Relaxed structures: IrAgCu6

In IrAgCu6, every Ag atom was replaced by Al, Ti or Pt. Each began in the structure of IrAgCu6, and the atoms and the lattice relaxed within its symmetry.

IrAlCu6 (P4/mmm), relaxed in r2SCAN:
{"group": "P4/mmm", "cell": {"a": 3.777, "c": 6.817}, "sites": [["Al", "1a", 0, 0, 0], ["Cu", "1c", 0.5, 0.5, 0], ["Cu", "1d", 0.5, 0.5, 0.5], ["Cu", "4i", 0, 0.5, 0.2455], ["Ir", "1b", 0, 0, 0.5]]}

IrAlCu6 (P4/mmm), relaxed in PBEsol:
{"group": "P4/mmm", "cell": {"a": 3.754, "c": 6.835}, "sites": [["Al", "1a", 0, 0, 0], ["Cu", "1c", 0.5, 0.5, 0], ["Cu", "1d", 0.5, 0.5, 0.5], ["Cu", "4i", 0, 0.5, 0.246], ["Ir", "1b", 0, 0, 0.5]]}

IrAlCu6 (P4/mmm), relaxed in r2SCAN+SOC:
{"group": "P4/mmm", "cell": {"a": 3.775, "c": 6.828}, "sites": [["Al", "1a", 0, 0, 0], ["Cu", "1c", 0.5, 0.5, 0], ["Cu", "1d", 0.5, 0.5, 0.5], ["Cu", "4i", 0, 0.5, 0.2455], ["Ir", "1b", 0, 0, 0.5]]}

IrTiCu6 (P4/mmm), relaxed in PBEsol:
{"group": "P4/mmm", "cell": {"a": 3.726, "c": 7.133}, "sites": [["Cu", "1c", 0.5, 0.5, 0], ["Cu", "1d", 0.5, 0.5, 0.5], ["Cu", "4i", 0, 0.5, 0.2503], ["Ir", "1b", 0, 0, 0.5], ["Ti", "1a", 0, 0, 0]]}

IrTiCu6 (P4/mmm), relaxed in r2SCAN+SOC:
{"group": "P4/mmm", "cell": {"a": 3.753, "c": 7.128}, "sites": [["Cu", "1c", 0.5, 0.5, 0], ["Cu", "1d", 0.5, 0.5, 0.5], ["Cu", "4i", 0, 0.5, 0.2508], ["Ir", "1b", 0, 0, 0.5], ["Ti", "1a", 0, 0, 0]]}

IrPtCu6 (P4/mmm), relaxed in r2SCAN:
{"group": "P4/mmm", "cell": {"a": 3.673, "c": 7.333}, "sites": [["Cu", "1c", 0.5, 0.5, 0], ["Cu", "1d", 0.5, 0.5, 0.5], ["Cu", "4i", 0, 0.5, 0.2518], ["Ir", "1b", 0, 0, 0.5], ["Pt", "1a", 0, 0, 0]]}

IrPtCu6 (P4/mmm), relaxed in PBEsol:
{"group": "P4/mmm", "cell": {"a": 3.659, "c": 7.294}, "sites": [["Cu", "1c", 0.5, 0.5, 0], ["Cu", "1d", 0.5, 0.5, 0.5], ["Cu", "4i", 0, 0.5, 0.2517], ["Ir", "1b", 0, 0, 0.5], ["Pt", "1a", 0, 0, 0]]}

IrPtCu6 (P4/mmm), relaxed in r2SCAN+SOC:
{"group": "P4/mmm", "cell": {"a": 3.674, "c": 7.325}, "sites": [["Cu", "1c", 0.5, 0.5, 0], ["Cu", "1d", 0.5, 0.5, 0.5], ["Cu", "4i", 0, 0.5, 0.2517], ["Ir", "1b", 0, 0, 0.5], ["Pt", "1a", 0, 0, 0]]}
